Relaxed structures: RuAgO4

In RuAgO4, one Ru atom in 4 was replaced by Mn or Co. All runs used one cell of 24 atoms, in which the atoms and the lattice relaxed.

RuAgO4 (C2/c), relaxed in r2SCAN:
{"group": "C2/c", "cell": {"a": 7.248, "b": 11.741, "c": 5.125, "beta": 134.99}, "sites": [["Ag", "4e", 0, 0.125, 0.75], ["O", "8f", 0.1525, 0.2953, 0.6454], ["O", "8f", 0.2428, 0.4546, 0.3404], ["Ru", "4e", 0, 0.3749, 0.25]]}

RuAgO4 (C2/c), relaxed in r2SCAN+rVV10:
{"group": "C2/c", "cell": {"a": 7.205, "b": 11.556, "c": 5.096, "beta": 134.99}, "sites": [["Ag", "4e", 0, 0.125, 0.75], ["O", "8f", 0.1542, 0.294, 0.1602], ["O", "8f", 0.244, 0.456, 0.6483], ["Ru", "4e", 0, 0.3751, 0.25]]}

RuAgO4 (C2/c), relaxed in HSE06:
{"group": "C2/c", "cell": {"a": 7.316, "b": 12.461, "c": 5.173, "beta": 134.96}, "sites": [["Ag", "4e", 0, 0.1253, 0.75], ["O", "8f", 0.155, 0.3024, 0.6402], ["O", "8f", 0.2351, 0.4476, 0.3298], ["Ru", "4e", 0, 0.375, 0.25]]}

Mn substituting for Ru in RuAgO4 (C2/c), 1 in 4, relaxed in r2SCAN:
24
Lattice="-2.5418 -2.5403 -5.8902 2.5418 2.5403 -5.8902 5.0896 -5.0872 0" pbc="T T T"
O 1.289 -0.771 -9.781
O 3.662 -4.338 -9.723
Mn 2.546 -5.086 -8.814
Ag 0.001 -2.542 -8.802
O 3.293 -6.203 -7.904
O 1.8 -3.968 -7.904
O 3.318 -1.255 -7.928
O 1.769 1.252 -7.928
O 0.769 -1.225 -6.851
O 4.355 -3.772 -6.762
Ag 2.564 -7.605 -5.893
Ru 5.11 -5.064 -5.893
Ag 2.529 -2.566 -5.893
Ru 5.066 -0.026 -5.893
O 3.866 -5.851 -4.959
O 1.227 -4.32 -4.959
O 3.775 -0.741 -4.988
O 1.311 0.738 -4.988
O 1.256 -1.773 -3.891
O 3.973 -3.293 -3.833
Ag 2.546 -5.086 -2.985
Ru 0.001 -2.542 -2.962
O 1.776 -1.319 -0.961
O 3.279 -3.859 -0.872

Mn substituting for Ru in RuAgO4 (C2/c), 1 in 4, relaxed in PBEsol:
24
Lattice="-2.5107 -2.5109 -5.864 2.5107 2.5109 -5.864 5.0345 -5.0356 0" pbc="T T T"
O 3.634 -4.266 -9.678
O 1.259 -0.787 -9.741
Mn 2.521 -5.032 -8.768
Ag 0.003 -2.514 -8.762
O 3.287 -6.147 -7.857
O 1.755 -3.917 -7.857
O 3.304 -1.256 -7.891
O 1.724 1.249 -7.891
O 0.787 -1.225 -6.83
O 4.284 -3.72 -6.73
Ag -2.496 -2.495 -5.873
Ag 2.502 -2.533 -5.873
Ru 0.02 0.019 -5.87
Ru 5.008 -0.026 -5.87
O 3.718 -0.754 -4.963
O 1.31 0.747 -4.963
O 3.816 -5.822 -4.932
O 1.225 -4.243 -4.932
O 1.258 -1.731 -3.877
O 3.918 -3.287 -3.814
Ag 2.521 -5.032 -2.983
Ru 0.003 -2.514 -2.95
O 1.731 -1.293 -0.966
O 3.268 -3.833 -0.866

Mn substituting for Ru in RuAgO4 (C2/c), 1 in 4, relaxed in r2SCAN+rVV10:
24
Lattice="-2.5292 -2.5256 -5.8 2.5292 2.5256 -5.8 5.0572 -5.0506 0" pbc="T T T"
O 3.645 -4.301 -9.591
O 1.274 -0.769 -9.641
Mn 2.528 -5.051 -8.684
Ag 0 -2.525 -8.679
O 3.278 -6.167 -7.773
O 1.779 -3.934 -7.773
O 3.302 -1.256 -7.784
O 1.756 1.256 -7.784
O 0.771 -1.225 -6.762
O 4.327 -3.735 -6.675
Ag 2.542 -7.549 -5.806
Ag 2.514 -2.552 -5.806
Ru 0.022 0.023 -5.801
Ru 5.035 -0.023 -5.801
O 3.834 -5.816 -4.867
O 1.223 -4.286 -4.867
O 3.744 -0.736 -4.895
O 1.314 0.737 -4.895
O 3.94 -3.275 -3.791
O 1.255 -1.757 -3.841
Ag 2.528 -5.051 -2.935
Ru 0 -2.525 -2.91
O 1.757 -1.3 -0.962
O 3.259 -3.841 -0.875

Mn substituting for Ru in RuAgO4 (C2/c), 1 in 4, relaxed in HSE06:
24
Lattice="-2.5688 -2.5638 -6.2737 2.5688 2.5638 -6.2737 5.1397 -5.1303 0" pbc="T T T"
O 3.66 -4.391 -10.281
O 1.343 -0.792 -10.33
Mn 2.57 -5.13 -9.386
Ag 0.001 -2.564 -9.392
O 3.309 -6.221 -8.491
O 1.831 -4.038 -8.491
O 3.363 -1.224 -8.524
O 1.776 1.223 -8.524
O 0.774 -1.21 -7.217
O 4.384 -3.857 -7.124
Ag -2.545 -2.558 -6.292
Ag 2.546 -2.571 -6.292
Ru 0.021 0.011 -6.273
Ru 5.118 -0.012 -6.273
O 3.939 -5.912 -5.362
O 1.202 -4.348 -5.362
O 3.857 -0.751 -5.389
O 1.282 0.75 -5.389
O 1.227 -1.773 -4.057
O 4.049 -3.305 -4.007
Ag 2.57 -5.13 -3.166
Ru 0.001 -2.564 -3.154
O 3.326 -3.838 -0.85
O 1.795 -1.356 -0.943

Mn substituting for Ru in RuAgO4 (C2/c), 1 in 4, relaxed in HISS:
24
Lattice="-2.572 -2.5708 -6.0839 2.572 2.5708 -6.0839 5.1431 -5.1412 0" pbc="T T T"
O 3.653 -4.42 -9.988
O 1.346 -0.775 -10.039
Mn 2.571 -5.141 -9.1
Ag 0 -2.571 -9.124
O 3.351 -1.223 -8.254
O 1.792 1.224 -8.254
O 3.289 -6.228 -8.21
O 1.854 -4.055 -8.21
O 0.757 -1.204 -7.027
O 4.405 -3.868 -6.921
Ag -2.546 -2.564 -6.093
Ag 2.546 -2.578 -6.093
Ru 0.025 0.011 -6.086
Ru 5.118 -0.011 -6.086
O 3.953 -5.905 -5.177
O 1.19 -4.378 -5.177
O 3.86 -0.732 -5.211
O 1.284 0.732 -5.211
O 1.226 -1.796 -3.955
O 4.062 -3.291 -3.904
Ag 2.571 -5.141 -3.05
Ru 0 -2.571 -3.061
O 1.814 -1.367 -0.943
O 3.31 -3.844 -0.837

Co substituting for Ru in RuAgO4 (C2/c), 1 in 4, relaxed in r2SCAN:
24
Lattice="-2.5345 -2.5242 -5.7826 2.5345 2.5242 -5.7826 5.103 -5.0828 0" pbc="T T T"
O 3.696 -4.281 -9.568
O 1.291 -0.775 -9.628
Co 2.56 -5.074 -8.629
Ag 0.009 -2.533 -8.559
O 3.312 -1.259 -7.79
O 1.774 1.242 -7.79
O 3.355 -6.208 -7.687
O 1.765 -3.941 -7.687
O 4.431 -3.775 -6.677
O 0.819 -1.214 -6.734
Ag 2.507 -7.513 -5.799
Ag 2.613 -2.635 -5.799
Ru 0.044 0.017 -5.784
Ru 5.042 -0.035 -5.784
O 3.908 -5.853 -4.851
O 1.212 -4.295 -4.851
O 3.764 -0.747 -4.87
O 1.322 0.73 -4.87
O 3.959 -3.343 -3.785
O 1.261 -1.767 -3.845
Ag 2.56 -5.074 -3.023
Ru 0.009 -2.533 -2.924
O 1.733 -1.328 -0.951
O 3.223 -3.85 -0.894

Co substituting for Ru in RuAgO4 (C2/c), 1 in 4, relaxed in PBEsol:
24
Lattice="-2.5105 -2.4936 -5.7437 2.5105 2.4936 -5.7437 5.0645 -5.0309 0" pbc="T T T"
O 1.267 -0.796 -9.575
O 3.677 -4.214 -9.494
Co 2.543 -5.02 -8.557
Ag 0.011 -2.505 -8.495
O 3.308 -1.26 -7.741
O 1.735 1.238 -7.741
O 3.353 -6.152 -7.615
O 1.733 -3.888 -7.615
O 0.829 -1.211 -6.701
O 4.373 -3.713 -6.627
Ag 2.582 -2.592 -5.778
Ru 0.042 0.02 -5.744
Ru 5.001 -0.042 -5.744
O 3.866 -5.819 -4.811
O 1.22 -4.221 -4.811
O 3.718 -0.771 -4.833
O 1.325 0.749 -4.833
O 3.92 -3.333 -3.75
O 1.265 -1.72 -3.831
Ag 2.543 -5.02 -3.019
Ru 0.011 -2.505 -2.916
O 1.703 -1.305 -0.957
O 3.223 -3.834 -0.883
Ag 5.014 -4.954 -0.034

Co substituting for Ru in RuAgO4 (C2/c), 1 in 4, relaxed in r2SCAN+rVV10:
24
Lattice="-2.523 -2.5129 -5.701 2.523 2.5129 -5.701 5.0665 -5.0465 0" pbc="T T T"
O 3.668 -4.239 -9.453
O 1.272 -0.771 -9.506
Co 2.538 -5.041 -8.512
Ag 0.005 -2.518 -8.444
O 3.296 -1.259 -7.668
O 1.761 1.248 -7.668
O 3.342 -6.169 -7.569
O 1.734 -3.913 -7.569
O 0.822 -1.206 -6.65
O 4.39 -3.732 -6.593
Ag 2.489 -7.477 -5.713
Ag 2.588 -2.606 -5.713
Ru 0.039 0.022 -5.699
Ru 5.017 -0.032 -5.699
O 3.87 -5.825 -4.77
O 1.207 -4.258 -4.77
O 3.733 -0.743 -4.788
O 1.324 0.733 -4.788
O 3.932 -3.331 -3.752
O 1.261 -1.752 -3.805
Ag 2.538 -5.041 -2.971
Ru 0.005 -2.518 -2.885
O 3.21 -3.837 -0.892
O 1.711 -1.317 -0.949

Co substituting for Ru in RuAgO4 (C2/c), 1 in 4, relaxed in HSE06:
24
Lattice="-2.5621 -2.5298 -5.987 2.5621 2.5298 -5.987 5.2404 -5.1761 0" pbc="T T T"
O 1.359 -0.775 -9.935
O 3.762 -4.34 -9.848
Co 2.649 -5.147 -8.898
Ag 0.029 -2.559 -8.8
O 3.341 -1.257 -8.122
O 1.841 1.198 -8.122
O 3.464 -6.267 -7.951
O 1.834 -4.027 -7.951
O 4.627 -3.892 -6.88
O 0.829 -1.182 -6.911
Ag 2.606 -7.517 -6.083
Ag 2.693 -2.777 -6.083
Ru 5.108 -0.087 -5.981
Ru 0.075 0.029 -5.981
O 4.098 -5.916 -5.068
O 1.201 -4.377 -5.068
O 3.861 -0.784 -5.074
O 1.321 0.725 -5.074
O 4.099 -3.424 -3.861
O 1.261 -1.813 -3.948
Ag 2.649 -5.147 -3.19
Ru 0.029 -2.559 -3.042
O 3.234 -3.872 -0.893
O 1.791 -1.406 -0.924

Co substituting for Ru in RuAgO4 (C2/c), 1 in 4, relaxed in HISS:
24
Lattice="-2.5934 -2.5672 -5.7607 2.5934 2.5672 -5.7607 5.2431 -5.191 0" pbc="T T T"
O 3.73 -4.355 -9.59
O 1.374 -0.733 -9.561
Co 2.636 -5.177 -8.635
Ag 0.014 -2.581 -8.486
O 3.328 -1.247 -7.757
O 1.887 1.219 -7.757
O 3.447 -6.277 -7.683
O 1.825 -4.077 -7.683
O 4.652 -3.914 -6.652
O 0.795 -1.154 -6.663
Ag 2.564 -7.544 -5.801
Ag 2.707 -2.81 -5.801
Ru 5.153 -0.07 -5.736
Ru 0.062 0.042 -5.736
O 4.103 -5.924 -4.847
O 1.168 -4.429 -4.847
O 3.903 -0.719 -4.841
O 1.312 0.691 -4.841
O 4.135 -3.432 -3.829
O 1.248 -1.863 -3.8
Ag 2.636 -5.177 -3.022
Ru 0.014 -2.581 -2.897
O 3.213 -3.872 -0.891
O 1.827 -1.441 -0.902
